Relaxed structures: Hf3Ta2NbC6

Biaxial strain was applied to Hf3Ta2NbC6 in the (001) plane. Positive strain is tensile. Indices refer to the conventional cell of the ordered crystal (C2/m). On the hexagonal axes of the simpler crystal in which Nb and Ta aren't told apart, (001) is of the type {0001}. The atoms and the rest of the lattice relaxed, so that the only stress is the imposed one.

Hf3Ta2NbC6 (C2/m), -2% biaxial strain in the (001) plane, relaxed in PBE (VASP):
{"group": "C2/m", "cell": {"a": 16.39, "b": 3.151, "c": 5.645, "beta": 108.82}, "sites": [["C", "4i", 0.083, 0, 0.7429], ["C", "4i", 0.0846, 0.5, 0.2581], ["C", "4i", 0.2488, 0.5, 0.7405], ["Hf", "2a", 0, 0, 0], ["Hf", "4i", 0.1666, 0.5, 0.0001], ["Nb", "2d", 0, 0.5, 0.5], ["Ta", "4i", 0.1661, 0, 0.5002]]}

Hf3Ta2NbC6 (C2/m), -1% biaxial strain in the (001) plane, relaxed in PBE (VASP):
{"group": "C2/m", "cell": {"a": 16.557, "b": 3.184, "c": 5.619, "beta": 109.1}, "sites": [["C", "4i", 0.0831, 0, 0.7428], ["C", "4i", 0.0847, 0.5, 0.2582], ["C", "4i", 0.2488, 0.5, 0.7404], ["Hf", "2a", 0, 0, 0], ["Hf", "4i", 0.1666, 0.5, 0.0001], ["Nb", "2d", 0, 0.5, 0.5], ["Ta", "4i", 0.166, 0, 0.5002]]}

Hf3Ta2NbC6 (C2/m), +1% biaxial strain in the (001) plane, relaxed in PBE (VASP):
{"group": "C2/m", "cell": {"a": 16.815, "b": 3.248, "c": 5.569, "beta": 108.92}, "sites": [["C", "4i", 0.0832, 0, 0.4238], ["C", "4i", 0.0848, 0.5, 0.9111], ["C", "4i", 0.2487, 0.5, 0.7573], ["Hf", "2a", 0, 0, 0], ["Hf", "4i", 0.1666, 0.5, 0.3332], ["Nb", "2d", 0, 0.5, 0.5], ["Ta", "4i", 0.166, 0, 0.8319]]}

Hf3Ta2NbC6 (C2/m), +2% biaxial strain in the (001) plane, relaxed in PBE (VASP):
{"group": "C2/m", "cell": {"a": 16.876, "b": 3.28, "c": 5.546, "beta": 108.19}, "sites": [["C", "4i", 0.0832, 0, 0.424], ["C", "4i", 0.0848, 0.5, 0.911], ["C", "4i", 0.2487, 0.5, 0.7574], ["Hf", "2a", 0, 0, 0], ["Hf", "4i", 0.1666, 0.5, 0.3333], ["Nb", "2d", 0, 0.5, 0.5], ["Ta", "4i", 0.1659, 0, 0.8318]]}

Hf3Ta2NbC6 (C2/m), +2% biaxial strain in the (001) plane, other dimensions held, relaxed in PBE (VASP):
{"group": "C2/m", "cell": {"a": 16.956, "b": 3.28, "c": 5.606, "beta": 108.75}, "sites": [["C", "4i", 0.0833, 0, 0.424], ["C", "4i", 0.0849, 0.5, 0.911], ["C", "4i", 0.2487, 0.5, 0.7575], ["Hf", "2a", 0, 0, 0], ["Hf", "4i", 0.1666, 0.5, 0.3331], ["Nb", "2d", 0, 0.5, 0.5], ["Ta", "4i", 0.1659, 0, 0.8316]]}
